Crystal record: CsRbNa2SeS (Amm2)

CsRbNa2SeS was modelled from CsRbNa2S2 (P4mm) by replacing 50% of the S by Se in an ordered pattern, then rearranging the S and Se atoms into a pattern of space group Amm2.

VASP relaxed the cell in HSE06, with PBE PAW potentials (Na_pv, S, Se, Rb_sv, Cs_sv), a 450 eV cutoff, Gaussian smearing of 0.02 eV, 25% exact exchange screened at 0.2 1/Å, and energies, forces and stresses corrected to twice the k-points along each axis by r2SCAN's change. A copy was also relaxed with r2SCAN (VASP) and the machine-learned potential PET-MAD-S 1.6.

Computing times, on virtual CPUs of a shared AMD EPYC server
Method | k-points | One run
HSE06 (VASP) | 2×2×2 | 13 min on 16 CPUs
r2SCAN (VASP) | 3×3×3 | 4.6 min on 8 CPUs
SCAN+rVV10 (VASP) | 3×3×3 | 7.7 min on 6 CPUs
HSEsol (VASP) | 2×2×1 | 4.8 min on 8 CPUs
PET-MAD-S 1.6 | n/a | under 1 s on 1 CPU
One run is the wall time to compute the 24-atom cell from scratch, at fixed geometry with those k-points, plus any analysis of its bands, orbitals and charges, which differs between methods. Semilocal runs correct the energies, forces and stresses of HSE06 (VASP) for a coarse k-mesh, and a single run's time leaves them out.

The formation energy's elemental references include the S8 molecule. The HSE06 k-mesh is coarse, which can put its gap about 0.1 eV off.

data_CsRbNa2SeS
_symmetry_space_group_name_H-M 'Amm2'
_symmetry_Int_Tables_number 38
_cell_length_a 9.697
_cell_length_b 9.696
_cell_length_c 15.816
_cell_angle_alpha 90
_cell_angle_beta 90
_cell_angle_gamma 90
loop_
_atom_site_label
_atom_site_fract_x
_atom_site_fract_y
_atom_site_fract_z
Na1 0.2565 0.2546 0.076
Na2 0.5 0 0.0735
Na3 0 0 0.5779
Na4 0.5 0 0.5755
Na5 0 0 0.0769
S1 0.5 0.2502 0.4772
Se1 0 0.2502 0.4741
S2 0.2521 0 0.6725
Se2 0.2522 0 0.1781
Rb1 0.2541 0 0.4047
Rb2 0.2534 0 0.9046
Cs1 0 0.2566 0.2491
Cs2 0.5 0.2566 0.2546

Property | HSE06 | r2SCAN | PET-MAD-S 1.6
Band gap (eV) | 3.09 | 2.75 | n/a
Formation energy (eV/atom) | −1.169 | −1.298 | −1.309
Volume per atom (Å³) | 30.98 | 30.71 | 30.53
Bulk modulus (GPa) | n/a | n/a | 22

In HSE06 the gap is indirect; the valence edge is mainly Se p and S p; the conduction edge is mainly Na s, Se s and S s.

At 0 K, PET-MAD-S 1.6 finds no imaginary vibration at the zone centre.